Relaxed structures: Mn2B

Films of Mn2B with (101) faces were cut to different thicknesses. Each has the bulk's composition, and bare surfaces. The in-plane lattice was held at the bulk's, and all atoms relaxed.

Mn2B (I4/mcm), relaxed in PBE (VASP) (doubtful):
{"group": "I4/mcm", "cell": {"a": 5.056, "c": 4.108}, "sites": [["B", "4a", 0, 0, 0.25], ["Mn", "8h", 0.1592, 0.3408, 0]]}

The (101) surface of Mn2B (I4/mcm), 4.8 Å film, relaxed in PBE (VASP) (doubtful):
9
Lattice="4.1234 0 0 -1.0234 3.9944 0 0 0 16.7673" pbc="T T F"
Mn 2.622 2.449 6.661
B 0.544 2.724 6.793
Mn 0.439 0.602 7.093
Mn 2.522 0.12 8.044
B 1.505 1.971 8.384
Mn -0.539 2.496 8.723
Mn 0.444 0.598 9.675
B 2.474 1.226 9.974
Mn 1.692 3.171 10.106

The (101) surface of Mn2B (I4/mcm), 6.4 Å film, relaxed in PBE (VASP) (doubtful):
12
Lattice="4.1234 0 0 -1.0234 3.9944 0 0 0 18.3616" pbc="T T F"
Mn 2.608 2.431 6.639
B 0.553 2.764 6.804
Mn 0.463 0.634 7.102
Mn 2.575 0.177 8.065
B 1.49 2.039 8.347
Mn -0.546 2.566 8.663
Mn 0.516 0.658 9.699
B 2.603 1.184 10.015
Mn 1.518 3.046 10.297
Mn -0.493 2.589 11.26
B 3.54 0.459 11.558
Mn 1.485 0.793 11.722

The (101) surface of Mn2B (I4/mcm), 8.0 Å film, relaxed in PBE (VASP) (doubtful):
15
Lattice="4.1234 0 0 -1.0234 3.9944 0 0 0 19.9559" pbc="T T F"
Mn 2.588 2.438 6.639
B 0.53 2.75 6.8
Mn 0.451 0.621 7.1
Mn 2.555 0.157 8.058
B 1.485 2.017 8.361
Mn -0.555 2.554 8.683
Mn 0.5 0.634 9.715
B 2.546 1.198 9.978
Mn 1.484 3.071 10.241
Mn -0.518 2.525 11.273
B 3.602 0.374 11.595
Mn 1.535 0.949 11.898
Mn 1.483 3.02 12.856
B -0.598 3.625 13.156
Mn -0.387 1.547 13.317
